Relaxed structures: PbSiGe2

Films of PbSiGe2 with (010) faces were cut to different thicknesses. Each has the bulk's composition, and bare surfaces. Indices refer to the conventional cell of the ordered crystal (Cm). On the cubic axes of the simpler crystal in which Si and Pb aren't told apart, (010) is of the type {110}. The in-plane lattice was held at the bulk's, and all atoms relaxed.

The (010) surface of PbSiGe2 (Cm), 4.2 Å film, relaxed in PBE:
16
Lattice="7.4449 0.0023 0 -2.2699 13.8376 0 0 0 15.0998" pbc="T T F"
Ge 4.308 7.603 5.904
Ge 1.426 11.328 5.969
Ge 1.263 1.282 6.546
Ge 6.593 4.543 6.485
Pb 3.745 10.122 6.938
Si 6.17 6.809 7.224
Pb 1.207 13.678 7.421
Si -0.131 10.373 7.514
Si 1.004 3.455 7.586
Pb 2.342 6.76 7.679
Si 5.035 13.727 7.876
Pb 4.88 3.204 8.162
Ge 0.128 8.2 8.554
Ge 5.458 11.462 8.615
Ge 2.561 4.41 9.131
Ge 5.443 0.685 9.195

The (010) surface of PbSiGe2 (Cm), 6.3 Å film, relaxed in PBE:
24
Lattice="7.4449 0.0023 0 -2.2699 13.8376 0 0 0 17.199" pbc="T T F"
Ge 5.722 7.17 6.073
Ge 0.095 0.586 6.29
Pb 4.047 9.735 6.383
Ge 1.073 10.432 6.445
Pb 0.497 13.376 6.878
Ge -0.611 5.191 7.327
Si 0.075 2.78 7.426
Si -0.394 8.709 7.433
Ge 4.722 0.493 8.599
Pb 4.736 3.343 8.599
Ge 1.688 4.531 8.599
Pb 3.994 6.904 8.599
Ge 2.013 9.076 8.599
Si -0.301 11.111 8.599
Ge 4.736 11.323 8.599
Si 4.775 13.717 8.599
Si 0.075 2.78 9.773
Si -0.394 8.709 9.766
Ge -0.611 5.191 9.872
Pb 0.497 13.376 10.321
Pb 4.047 9.735 10.816
Ge 1.073 10.432 10.754
Ge 0.095 0.586 10.909
Ge 5.722 7.17 11.126

The (010) surface of PbSiGe2 (Cm), 8.4 Å film, relaxed in PBE:
32
Lattice="7.4449 0.0023 0 -2.2699 13.8376 0 0 0 19.2982" pbc="T T F"
Ge 6.531 4.602 6.018
Ge 4.081 7.458 6.104
Ge 0.916 1.078 6.248
Ge 1.104 10.917 6.275
Pb 3.716 10.118 6.9
Pb 1.077 13.654 6.908
Si 0.916 3.375 7.058
Si 6.17 6.749 7.094
Si 0.26 0.16 8.46
Ge 5.35 0.853 8.478
Pb 5.273 3.674 8.453
Si 0.228 10.437 8.534
Ge 5.462 11.527 8.545
Pb 2.68 7.012 8.577
Ge 2.472 4.214 8.676
Ge 0.024 7.972 8.728
Ge 1.159 1.054 10.57
Ge 1.337 11.133 10.622
Pb 3.815 0.093 10.721
Si 1.363 3.518 10.764
Ge 6.597 4.609 10.753
Si -0.875 7.079 10.838
Ge 4.215 7.771 10.82
Pb 4.138 10.593 10.845
Si -0.219 10.294 12.24
Si 5.035 13.667 12.204
Pb 4.851 3.2 12.398
Pb 2.212 6.735 12.39
Ge 2.239 3.998 13.023
Ge -0.219 7.997 13.05
Ge 5.216 0.539 13.195
Ge 5.396 11.521 13.28

The (010) surface of PbSiGe2 (Cm), 10.5 Å film, relaxed in PBE:
40
Lattice="7.4449 0.0023 0 -2.2699 13.8376 0 0 0 21.3974" pbc="T T F"
Ge 6.503 4.588 6.024
Ge 4.122 7.552 5.986
Ge 0.808 0.99 6.344
Ge 1.062 10.886 6.339
Pb 3.725 10.188 6.871
Pb 1.008 13.62 6.931
Si 6.152 6.767 7.044
Si 0.84 3.316 7.07
Pb 5.244 3.632 8.414
Pb 2.712 6.981 8.407
Ge 5.323 0.824 8.47
Si 0.221 0.146 8.607
Ge 2.448 4.203 8.613
Si 0.215 10.433 8.608
Ge 5.461 11.522 8.565
Ge 0.055 7.965 8.655
Pb 3.749 0.052 10.699
Ge 1.14 1.06 10.699
Si 1.334 3.522 10.699
Ge 6.547 4.574 10.699
Si -0.933 7.016 10.699
Ge 4.136 7.638 10.699
Pb 3.996 10.404 10.699
Ge 1.288 11.096 10.699
Ge 0.055 7.965 12.743
Si 0.221 0.146 12.791
Ge 2.448 4.203 12.784
Si 0.215 10.433 12.789
Ge 5.461 11.522 12.832
Ge 5.323 0.824 12.927
Pb 5.244 3.632 12.983
Pb 2.712 6.981 12.99
Si 0.84 3.316 14.327
Si 6.152 6.767 14.353
Pb 3.725 10.188 14.527
Pb 1.008 13.62 14.466
Ge 0.808 0.99 15.054
Ge 1.062 10.886 15.059
Ge 6.503 4.588 15.374
Ge 4.122 7.552 15.412
